Computed properties of MnCuFeGe3 (Imma)

MnCuFeGe3 was built from Mn2FeGe3 (Cmmm) by replacing 50% of the Mn by Cu in an ordered pattern.

We optimised the atoms and lattice with plane-wave r2SCAN in VASP, keeping the symmetry. For comparison we relaxed it with PBEsol (Quantum ESPRESSO) and the machine-learned potential PET-OMat-S.

Computing times, on virtual CPUs of a shared Intel Xeon server
Method | k-points | One run
r2SCAN (VASP) | 7×7×7 | not given
r2SCAN (GPAW) | 7×7×7 | 13 min on 8 CPUs
PBEsol (Quantum ESPRESSO) | 7×7×7 | not given
PET-OMat-S | n/a | under 1 s on 1 CPU
PBEsol+DMFT (w2dynamics) | 8×8×8 | not given
One run is the wall time to compute the 12-atom cell from scratch, at fixed geometry with those k-points, plus any analysis of its bands, orbitals and charges, which differs between methods. DMFT's k-points and times are for primitive cells, which can have fewer atoms, and one run covers its bands and all the iterations of its loop.

r2SCAN tends to overstate a metal's moments. The formation energy's elemental references include antiferromagnetic fcc Mn. The density of states is a broadened average over interpolated bands, and can be 20% or more from the value at the Fermi level itself. The spins were started parallel, and another order may lie lower.

{"space_group": "Imma (No. 74)", "abc_angstrom": [8.241, 8.821, 5.027], "angles": [90, 90, 90], "sites": [["Mn", "4a", 0, 0, 0], ["Cu", "4b", 0, 0, 0.5], ["Fe", "4e", 0, 0.75, 0.235], ["Ge", "4e", 0, 0.25, 0.2573], ["Ge", "8g", 0.25, 0.0924, 0.75]]}

At 0 K, PET-OMat-S finds no imaginary vibration in a supercell of 24 atoms. In r2SCAN it is unstable against its elements.

Property | r2SCAN | PBEsol | PET-OMat-S
Formation energy (eV/atom) | 0.064 | −0.080 | −0.042
Spin moment per atom (μB) | 0.74 | 0.28 | n/a
Volume per atom (Å³) | 15.22 | 14.13 | 14.95
Bulk modulus (GPa) | n/a | n/a | 118
Density of states within 0.4 eV of E_F (states/eV per atom) | 0.53 | 0.60 | n/a

It has no band gap in r2SCAN, and the states at the Fermi level are mainly Fe d and Mn d. r2SCAN-L in the program VASP has no result, as it failed a test of convergence. Dynamical mean-field theory (PBEsol+DMFT in w2dynamics; U = 6.6 eV and J = 0.82 eV on Fe d; U = 6 eV and J = 0.76 eV on Mn d) describes the paramagnet at 600 K. Such results depend on U and J. The paramagnet is a bad metal, in which d electrons of Mn scatter too strongly to form quasiparticles, so it has no mass enhancement. It has unscreened d moments of up to 2.0 μB.